Relaxed structures: PtPdGeSi

A uniaxial stress strained PtPdGeSi along [100]. Positive strain is tensile. Indices refer to the conventional cell of the ordered crystal (Pm). The atoms and the rest of the lattice relaxed, so that the only stress is the imposed one.

PtPdGeSi (Pm), -1% uniaxial strain along [100], relaxed in PBEsol (VASP):
{"group": "Pm", "cell": {"a": 5.62, "b": 3.584, "c": 6.085, "beta": 90.02}, "sites": [["Ge", "1a", 0.1817, 0, 0.5827], ["Ge", "1b", 0.3184, 0.5, 0.0805], ["Pd", "1b", 0.5064, 0.5, 0.6936], ["Pd", "1b", 0.9865, 0.5, 0.8073], ["Pt", "1a", 0.5131, 0, 0.3138], ["Pt", "1a", 0.9942, 0, 0.1882], ["Si", "1a", 0.6825, 0, 0.9184], ["Si", "1b", 0.8173, 0.5, 0.4154]]}

PtPdGeSi (Pm), -2% uniaxial strain along [100], relaxed in PBEsol (VASP):
{"group": "Pm", "cell": {"a": 5.563, "b": 3.602, "c": 6.099, "beta": 90.04}, "sites": [["Ge", "1a", 0.1803, 0, 0.5837], ["Ge", "1b", 0.3198, 0.5, 0.081], ["Pd", "1b", 0.5054, 0.5, 0.6931], ["Pd", "1b", 0.9869, 0.5, 0.8079], ["Pt", "1a", 0.5126, 0, 0.3141], ["Pt", "1a", 0.9951, 0, 0.1881], ["Si", "1a", 0.6824, 0, 0.9174], ["Si", "1b", 0.8175, 0.5, 0.4148]]}

PtPdGeSi (Pm), -3% uniaxial strain along [100], relaxed in PBEsol (VASP):
{"group": "Pm", "cell": {"a": 5.506, "b": 3.621, "c": 6.113, "beta": 90.05}, "sites": [["Ge", "1a", 0.179, 0, 0.5847], ["Ge", "1b", 0.3212, 0.5, 0.0815], ["Pd", "1b", 0.5045, 0.5, 0.6927], ["Pd", "1b", 0.9873, 0.5, 0.8084], ["Pt", "1a", 0.5121, 0, 0.3143], ["Pt", "1a", 0.9959, 0, 0.1881], ["Si", "1a", 0.6825, 0, 0.9162], ["Si", "1b", 0.8176, 0.5, 0.4141]]}

PtPdGeSi (Pm), -3% uniaxial strain along [100], other dimensions held, relaxed in PBEsol (VASP):
{"group": "Pm", "cell": {"a": 5.506, "b": 3.568, "c": 6.069, "beta": 90.01}, "sites": [["Ge", "1a", 0.1781, 0, 0.4166], ["Ge", "1b", 0.3221, 0.5, 0.9201], ["Pd", "1b", 0.5035, 0.5, 0.3082], ["Pd", "1b", 0.9857, 0.5, 0.1908], ["Pt", "1a", 0.5136, 0, 0.6849], ["Pt", "1a", 0.997, 0, 0.8129], ["Si", "1a", 0.6806, 0, 0.0825], ["Si", "1b", 0.8196, 0.5, 0.5841]]}
